Relaxed structures: LaPdGaAl

Films of LaPdGaAl with (11-20) faces were cut to different thicknesses. Each has the bulk's composition, and bare surfaces. The in-plane lattice was held at the bulk's, and all atoms relaxed.

LaPdGaAl (R3m), relaxed in PBEsol:
{"group": "R3m", "cell": {"a": 4.247, "c": 16.194}, "sites": [["Al", "3a", 0, 0, 0.7946], ["Ga", "3a", 0, 0, 0.2119], ["La", "3a", 0, 0, 0.9997], ["Pd", "3a", 0, 0, 0.4979]]}

LaPdGaAl (R3m), relaxed in r2SCAN+SOC:
{"group": "R3m", "cell": {"a": 4.272, "c": 16.515}, "sites": [["Al", "3a", 0, 0, 0.7965], ["Ga", "3a", 0, 0, 0.2104], ["La", "3a", 0, 0, 0.9999], ["Pd", "3a", 0, 0, 0.4972]]}

The (11-20) surface of LaPdGaAl (R3m), 4.2 Å film, relaxed in r2SCAN:
8
Lattice="7.3945 -0.0527 0 -2.4186 5.5298 0 0 0 15.1236" pbc="T T F"
Al 4.846 0.618 6.353
Pd -0.873 2.591 6.523
Ga -0.045 5.083 6.619
La 2.278 2.733 6.689
La 4.766 5.471 8.434
Ga 4.861 2.291 8.505
Pd 1.615 5.33 8.601
Al -0.06 3.41 8.771

The (11-20) surface of LaPdGaAl (R3m), 4.2 Å film, relaxed in PBEsol:
8
Lattice="7.2933 0.0002 0 -2.3465 5.4448 0 0 0 15.1236" pbc="T T F"
Al 4.8 0.64 6.313
Pd -0.846 2.539 6.581
Ga -0.042 5.016 6.553
La 2.286 2.738 6.721
La 7.106 0.016 8.402
Pd 1.628 5.262 8.542
Ga 4.778 2.294 8.571
Al -0.02 3.362 8.811

The (11-20) surface of LaPdGaAl (R3m), 4.2 Å film, relaxed in r2SCAN+SOC:
8
Lattice="7.3922 -0.0506 0 -2.4163 5.5277 0 0 0 15.1236" pbc="T T F"
Al 4.843 0.62 6.353
Pd -0.874 2.59 6.524
Ga -0.042 5.078 6.612
La 2.28 2.736 6.695
La 4.768 5.474 8.429
Ga 4.862 2.289 8.512
Pd 1.614 5.328 8.6
Al -0.061 3.409 8.771

The (11-20) surface of LaPdGaAl (R3m), 6.4 Å film, relaxed in r2SCAN:
12
Lattice="7.3945 -0.0527 0 -2.4186 5.5298 0 0 0 17.2473" pbc="T T F"
Al 4.945 0.591 6.454
La 2.416 2.746 6.53
Ga 0.045 5.034 6.457
Pd 6.118 2.813 6.647
Ga 4.649 2.219 8.624
Al 0.137 3.175 8.624
Pd 1.531 5.277 8.624
La -2.378 5.46 8.624
Pd 6.118 2.813 10.601
La 2.416 2.746 10.718
Al 4.945 0.591 10.793
Ga 0.045 5.034 10.791

The (11-20) surface of LaPdGaAl (R3m), 6.4 Å film, relaxed in PBEsol:
12
Lattice="7.2933 0.0002 0 -2.3465 5.4448 0 0 0 17.2473" pbc="T T F"
Ga 0.048 4.967 6.431
Al 4.922 0.573 6.472
La 2.426 2.72 6.547
Pd 6.069 2.795 6.648
Ga 4.601 2.275 8.624
Al 0.182 3.141 8.624
Pd 1.422 5.321 8.624
La -2.3 5.4 8.624
Pd 6.069 2.795 10.599
La 2.426 2.72 10.7
Al 4.922 0.573 10.775
Ga 0.048 4.967 10.816

The (11-20) surface of LaPdGaAl (R3m), 6.4 Å film, relaxed in r2SCAN+SOC:
12
Lattice="7.3922 -0.0506 0 -2.4163 5.5277 0 0 0 17.2473" pbc="T T F"
Al 4.945 0.592 6.453
La 2.418 2.746 6.528
Ga 0.047 5.031 6.457
Pd 6.117 2.813 6.646
Ga 4.648 2.221 8.624
Al 0.139 3.174 8.624
Pd 1.528 5.28 8.624
La -2.378 5.458 8.624
Pd 6.117 2.813 10.601
La 2.418 2.746 10.72
Al 4.945 0.592 10.794
Ga 0.047 5.031 10.79

The (11-20) surface of LaPdGaAl (R3m), 8.5 Å film, relaxed in r2SCAN:
16
Lattice="7.3945 -0.0527 0 -2.4186 5.5298 0 0 0 19.3709" pbc="T T F"
Ga 0.086 4.941 6.429
La 2.362 2.66 6.465
Al 4.874 0.512 6.553
Pd -1.052 2.65 6.581
Ga 4.723 2.373 8.516
La 0.05 0.058 8.597
Al 0.148 3.298 8.648
Pd 3.639 0.029 8.754
Pd 6.127 2.767 10.617
Al 5.054 0.507 10.723
La 2.538 2.797 10.774
Ga -0.183 5.164 10.855
Al -0.033 3.304 12.818
Pd 1.436 5.389 12.79
Ga 4.993 2.149 12.942
La 4.85 5.399 12.906

The (11-20) surface of LaPdGaAl (R3m), 8.5 Å film, relaxed in PBEsol:
16
Lattice="7.2933 0.0002 0 -2.3465 5.4448 0 0 0 19.3709" pbc="T T F"
Ga 0.074 4.896 6.416
La 2.343 2.651 6.506
Al 4.84 0.528 6.552
Pd -0.998 2.602 6.623
Ga 4.657 2.393 8.542
La 0.062 0.056 8.567
Pd 3.579 0.055 8.722
Al 0.187 3.241 8.696
Pd 6.052 2.778 10.649
Al 5.007 0.519 10.675
La 2.536 2.779 10.804
Ga -0.163 5.116 10.829
Pd 1.475 5.324 12.748
Al 0.02 3.25 12.819
La 4.816 5.374 12.865
Ga 4.894 2.173 12.954

The (11-20) surface of LaPdGaAl (R3m), 8.5 Å film, relaxed in r2SCAN+SOC:
16
Lattice="7.3922 -0.0506 0 -2.4163 5.5277 0 0 0 19.3709" pbc="T T F"
Ga 0.086 4.942 6.427
La 2.362 2.663 6.467
Al 4.874 0.516 6.552
Pd -1.051 2.653 6.581
Ga 4.723 2.37 8.518
La 0.049 0.055 8.595
Al 0.147 3.295 8.65
Pd 3.64 0.026 8.751
Pd 6.128 2.765 10.62
Al 5.052 0.506 10.721
La 2.537 2.794 10.776
Ga -0.182 5.16 10.853
Al -0.03 3.305 12.819
Pd 1.437 5.391 12.789
Ga 4.991 2.153 12.944
La 4.85 5.401 12.904
